Relaxed structures: TiSn3S6Te2

In TiSn3S6Te2, one S atom in 24 (site 3 of 6) was replaced by P or Cl. All runs used one cell of 48 atoms, in which the atoms and the lattice relaxed.

TiSn3S6Te2 (P3m1), relaxed in rVV10:
{"group": "P3m1", "cell": {"a": 3.754, "c": 24.528}, "sites": [["S", "1a", 0, 0, 0.3821], ["S", "1a", 0, 0, 0.8609], ["S", "1b", "1/3", "2/3", 0.1314], ["S", "1b", "1/3", "2/3", 0.6225], ["S", "1c", "2/3", "1/3", 0.5012], ["S", "1c", "2/3", "1/3", 0.739], ["Sn", "1a", 0, 0, 0.0705], ["Sn", "1a", 0, 0, 0.562], ["Sn", "1b", "1/3", "2/3", 0.7995], ["Te", "1c", "2/3", "1/3", 0.2597], ["Te", "1c", "2/3", "1/3", 0.9852], ["Ti", "1b", "1/3", "2/3", 0.3361]]}

TiSn3S6Te2 (P3m1), relaxed in r2SCAN+D3(BJ)-ATM:
{"group": "P3m1", "cell": {"a": 3.698, "c": 24.78}, "sites": [["S", "1a", 0, 0, 0.257], ["S", "1a", 0, 0, 0.4972], ["S", "1b", "1/3", "2/3", 0.1397], ["S", "1b", "1/3", "2/3", 0.6194], ["S", "1c", "2/3", "1/3", 0.3801], ["S", "1c", "2/3", "1/3", 0.8728], ["Sn", "1b", "1/3", "2/3", 0.4386], ["Sn", "1b", "1/3", "2/3", 0.9317], ["Sn", "1c", "2/3", "1/3", 0.1987], ["Te", "1a", 0, 0, 0.0097], ["Te", "1a", 0, 0, 0.7396], ["Ti", "1c", "2/3", "1/3", 0.6655]]}

P substituting for S (site 3 of 6) in TiSn3S6Te2 (P3m1), 1 in 24, relaxed in r2SCAN+D3(BJ):
{"group": "P3m1", "cell": {"a": 7.383, "c": 24.353}, "sites": [["P", "1a", 0, 0, 0.1324], ["S", "1a", 0, 0, 0.6194], ["S", "1b", "1/3", "2/3", 0.2515], ["S", "1b", "1/3", "2/3", 0.4972], ["S", "1c", "2/3", "1/3", 0.3782], ["S", "1c", "2/3", "1/3", 0.8732], ["S", "3d", 0.0001, 0.5, 0.6194], ["S", "3d", 0.165, 0.3301, 0.8752], ["S", "3d", 0.1669, 0.3337, 0.378], ["S", "3d", 0.333, 0.1665, 0.4972], ["S", "3d", 0.3361, 0.168, 0.2565], ["S", "3d", 0.5024, 0.0048, 0.1358], ["Sn", "1a", 0, 0, 0.4371], ["Sn", "1a", 0, 0, 0.937], ["Sn", "1c", "2/3", "1/3", 0.1979], ["Sn", "3d", 0.1632, 0.3264, 0.1942], ["Sn", "3d", 0.5, 0, 0.4373], ["Sn", "3d", 0.5007, 0.0014, 0.934], ["Te", "1b", "1/3", "2/3", 0.0143], ["Te", "1b", "1/3", "2/3", 0.7417], ["Te", "3d", 0.3333, 0.1666, 0.7416], ["Te", "3d", 0.3388, 0.1694, 0.0158], ["Ti", "1c", "2/3", "1/3", 0.6661], ["Ti", "3d", 0.1667, 0.3333, 0.6661]]}

P substituting for S (site 3 of 6) in TiSn3S6Te2 (P3m1), 1 in 24, relaxed in rVV10:
{"group": "P3m1", "cell": {"a": 7.515, "c": 24.286}, "sites": [["P", "1a", 0, 0, 0.1322], ["S", "1a", 0, 0, 0.6184], ["S", "1b", "1/3", "2/3", 0.2555], ["S", "1b", "1/3", "2/3", 0.4983], ["S", "1c", "2/3", "1/3", 0.3759], ["S", "1c", "2/3", "1/3", 0.8684], ["S", "3d", 0.0002, 0.5001, 0.6183], ["S", "3d", 0.163, 0.326, 0.8716], ["S", "3d", 0.1669, 0.3339, 0.3758], ["S", "3d", 0.3329, 0.1664, 0.4982], ["S", "3d", 0.3348, 0.1674, 0.2604], ["S", "3d", 0.5026, 0.0052, 0.1366], ["Sn", "1a", 0, 0, 0.4365], ["Sn", "1a", 0, 0, 0.9368], ["Sn", "1c", "2/3", "1/3", 0.2009], ["Sn", "3d", 0, 0.5, 0.4367], ["Sn", "3d", 0.1636, 0.3272, 0.1963], ["Sn", "3d", 0.5006, 0.0012, 0.9308], ["Te", "1b", "1/3", "2/3", 0.0173], ["Te", "1b", "1/3", "2/3", 0.742], ["Te", "3d", 0.3333, 0.1667, 0.7417], ["Te", "3d", 0.3458, 0.1729, 0.02], ["Ti", "1c", "2/3", "1/3", 0.6645], ["Ti", "3d", 0.1666, 0.3333, 0.6646]]}

P substituting for S (site 3 of 6) in TiSn3S6Te2 (P3m1), 1 in 24, relaxed in r2SCAN+D3(BJ)-ATM:
{"group": "P3m1", "cell": {"a": 7.392, "c": 24.508}, "sites": [["P", "1a", 0, 0, 0.1325], ["S", "1a", 0, 0, 0.6197], ["S", "1b", "1/3", "2/3", 0.2509], ["S", "1b", "1/3", "2/3", 0.4967], ["S", "1c", "2/3", "1/3", 0.3784], ["S", "1c", "2/3", "1/3", 0.8741], ["S", "3d", 0.0001, 0.5, 0.6197], ["S", "3d", 0.165, 0.3301, 0.8762], ["S", "3d", 0.1668, 0.3337, 0.3783], ["S", "3d", 0.333, 0.1665, 0.4967], ["S", "3d", 0.3361, 0.168, 0.2558], ["S", "3d", 0.5024, 0.0049, 0.1358], ["Sn", "1a", 0, 0, 0.437], ["Sn", "1a", 0, 0, 0.9375], ["Sn", "1c", "2/3", "1/3", 0.1976], ["Sn", "3d", 0.1632, 0.3265, 0.1939], ["Sn", "3d", 0.5, 0, 0.4371], ["Sn", "3d", 0.5007, 0.0014, 0.9346], ["Te", "1b", "1/3", "2/3", 0.0143], ["Te", "1b", "1/3", "2/3", 0.7413], ["Te", "3d", 0.3333, 0.1666, 0.7412], ["Te", "3d", 0.3389, 0.1694, 0.0159], ["Ti", "1c", "2/3", "1/3", 0.6661], ["Ti", "3d", 0.1667, 0.3333, 0.6661]]}

Cl substituting for S (site 3 of 6) in TiSn3S6Te2 (P3m1), 1 in 24, relaxed in r2SCAN+D3(BJ):
{"group": "P3m1", "cell": {"a": 7.408, "c": 24.634}, "sites": [["Cl", "1a", 0, 0, 0.1367], ["S", "1a", 0, 0, 0.6188], ["S", "1b", "1/3", "2/3", 0.2638], ["S", "1b", "1/3", "2/3", 0.4977], ["S", "1c", "2/3", "1/3", 0.38], ["S", "1c", "2/3", "1/3", 0.8711], ["S", "3d", 0, 0.5, 0.6188], ["S", "3d", 0.0035, 0.5018, 0.14], ["S", "3d", 0.1663, 0.3326, 0.3804], ["S", "3d", 0.1667, 0.3333, 0.871], ["S", "3d", 0.3314, 0.1657, 0.2578], ["S", "3d", 0.3338, 0.1669, 0.4978], ["Sn", "1a", 0, 0, 0.4394], ["Sn", "1a", 0, 0, 0.9301], ["Sn", "1c", "2/3", "1/3", 0.1978], ["Sn", "3d", 0.0002, 0.5001, 0.9301], ["Sn", "3d", 0.1732, 0.3464, 0.203], ["Sn", "3d", 0.5, 0, 0.439], ["Te", "1b", "1/3", "2/3", 0.0084], ["Te", "1b", "1/3", "2/3", 0.7393], ["Te", "3d", 0.3333, 0.1667, 0.7393], ["Te", "3d", 0.3334, 0.1667, 0.0085], ["Ti", "1c", "2/3", "1/3", 0.665], ["Ti", "3d", 0.1667, 0.3333, 0.665]]}

Cl substituting for S (site 3 of 6) in TiSn3S6Te2 (P3m1), 1 in 24, relaxed in rVV10:
{"group": "P3m1", "cell": {"a": 7.531, "c": 24.537}, "sites": [["Cl", "1a", 0, 0, 0.1357], ["S", "1a", 0, 0, 0.6177], ["S", "1b", "1/3", "2/3", 0.2672], ["S", "1b", "1/3", "2/3", 0.4987], ["S", "1c", "2/3", "1/3", 0.3775], ["S", "1c", "2/3", "1/3", 0.8677], ["S", "3d", 0.0022, 0.5011, 0.1395], ["S", "3d", 0.1661, 0.3321, 0.3781], ["S", "3d", 0.1668, 0.3335, 0.8676], ["S", "3d", 0.3334, 0.1667, 0.2613], ["S", "3d", 0.334, 0.167, 0.4989], ["S", "3d", 0.5, 0, 0.6177], ["Sn", "1a", 0, 0, 0.4388], ["Sn", "1a", 0, 0, 0.9283], ["Sn", "1c", "2/3", "1/3", 0.1991], ["Sn", "3d", 0, 0.5, 0.4382], ["Sn", "3d", 0.0002, 0.5001, 0.9283], ["Sn", "3d", 0.173, 0.346, 0.2048], ["Te", "1b", "1/3", "2/3", 0.0132], ["Te", "1b", "1/3", "2/3", 0.7397], ["Te", "3d", 0.3333, 0.1667, 0.7397], ["Te", "3d", 0.3338, 0.1669, 0.0134], ["Ti", "1c", "2/3", "1/3", 0.6635], ["Ti", "3d", 0.1667, 0.3334, 0.6634]]}

Cl substituting for S (site 3 of 6) in TiSn3S6Te2 (P3m1), 1 in 24, relaxed in r2SCAN+D3(BJ)-ATM:
{"group": "P3m1", "cell": {"a": 7.415, "c": 24.817}, "sites": [["Cl", "1a", 0, 0, 0.1371], ["S", "1a", 0, 0, 0.6191], ["S", "1b", "1/3", "2/3", 0.2634], ["S", "1b", "1/3", "2/3", 0.4972], ["S", "1c", "2/3", "1/3", 0.3804], ["S", "1c", "2/3", "1/3", 0.8717], ["S", "3d", 0, 0.5, 0.6191], ["S", "3d", 0.0037, 0.5019, 0.1405], ["S", "3d", 0.1664, 0.3327, 0.3808], ["S", "3d", 0.1667, 0.3333, 0.8716], ["S", "3d", 0.3311, 0.1656, 0.2574], ["S", "3d", 0.3337, 0.1669, 0.4973], ["Sn", "1a", 0, 0, 0.4393], ["Sn", "1a", 0, 0, 0.9303], ["Sn", "1c", "2/3", "1/3", 0.1978], ["Sn", "3d", 0.0002, 0.5001, 0.9303], ["Sn", "3d", 0.1732, 0.3465, 0.2029], ["Sn", "3d", 0.5, 0, 0.439], ["Te", "1b", "1/3", "2/3", 0.008], ["Te", "1b", "1/3", "2/3", 0.7388], ["Te", "3d", "1/3", "1/6", 0.7388], ["Te", "3d", 0.3334, 0.1667, 0.0081], ["Ti", "1c", "2/3", "1/3", 0.6649], ["Ti", "3d", 0.1667, 0.3333, 0.6649]]}
